Relaxed structures: La2MoO6

In La2MoO6, one Mo atom in 4 was replaced by Na or Ru. All runs used one cell of 36 atoms, in which the atoms and the lattice relaxed.

Na substituting for Mo in La2MoO6 (I41/acd), 1 in 4, spin-polarized, relaxed in r2SCAN:
36
Lattice="0.0002 -5.83 -0.1115 -5.8328 0.0002 0.0002 2.9171 -3.2157 -15.9686" pbc="T T T"
O 1.622 -7.334 -15.065
O 0.9 -4.733 -14.94
O -0.958 -6.726 -14.844
O -2.225 -3.593 -13.879
La -2.885 -5.93 -13.364
La 0.077 -2.897 -13.293
O 1.52 -7.321 -12.083
O -1.403 -4.498 -12.051
O -1.381 -7.366 -12.016
O 1.466 -4.42 -12.021
La 0.067 -5.937 -10.822
La -2.873 -3.007 -10.817
O -1.888 -6.925 -9.205
O -3.838 -4.977 -9.192
O -0.924 -4.016 -9.18
O 1.028 -2.08 -9.122
Mo -2.861 -5.963 -8.075
Mo 0.052 -3.078 -8.02
O -3.829 -6.961 -6.971
O -1.881 -5.012 -6.93
O 1.026 -4.072 -6.906
O -0.911 -2.121 -6.87
La 0.04 -6.04 -5.279
La -2.854 -3.11 -5.274
O -1.413 -4.582 -4.073
O -4.357 -1.731 -4.081
O -4.281 -4.593 -4.046
O -1.448 -1.684 -4.01
La -2.846 -6.15 -2.795
La 0.024 -3.116 -2.739
O -5.155 -5.458 -2.225
O -3.873 -2.315 -1.253
O -2.034 -4.333 -1.148
O -1.294 -1.728 -1.027
Mo -2.664 -2.919 -0.066
Na -0.206 -0.005 -0.008

Ru substituting for Mo in La2MoO6 (I41/acd), 1 in 4, spin-polarized, relaxed in r2SCAN:
{"group": "I-4", "cell": {"a": 5.805, "c": 32.05}, "sites": [["La", "4e", 0, 0, 0.1634], ["La", "4e", 0, 0, 0.3366], ["La", "4f", 0, 0.5, 0.0863], ["La", "4f", 0, 0.5, 0.5862], ["Mo", "2b", 0, 0, 0.5], ["Mo", "2c", 0, 0.5, 0.25], ["Mo", "2d", 0, 0.5, 0.75], ["O", "8g", 0.1651, 0.8335, 0.0358], ["O", "8g", 0.1663, 0.168, 0.5353], ["O", "8g", 0.1664, 0.6684, 0.2147], ["O", "8g", 0.1666, 0.3316, 0.7147], ["O", "8g", 0.2436, 0.7503, 0.6246], ["O", "8g", 0.2438, 0.2501, 0.125], ["Ru", "2a", 0, 0, 0]]}

Ru substituting for Mo in La2MoO6 (I41/acd), 1 in 4, spin-polarized, relaxed in PBEsol:
{"group": "I-4", "cell": {"a": 5.746, "c": 31.849}, "sites": [["La", "4e", 0, 0, 0.1634], ["La", "4e", 0, 0, 0.3365], ["La", "4f", 0, 0.5, 0.0861], ["La", "4f", 0, 0.5, 0.5861], ["Mo", "2b", 0, 0, 0.5], ["Mo", "2c", 0, 0.5, 0.25], ["Mo", "2d", 0, 0.5, 0.75], ["O", "8g", 0.1668, 0.832, 0.0361], ["O", "8g", 0.1683, 0.1697, 0.5356], ["O", "8g", 0.1685, 0.6702, 0.2144], ["O", "8g", 0.1686, 0.3298, 0.7145], ["O", "8g", 0.2447, 0.7503, 0.6246], ["O", "8g", 0.245, 0.2501, 0.125], ["Ru", "2a", 0, 0, 0]]}
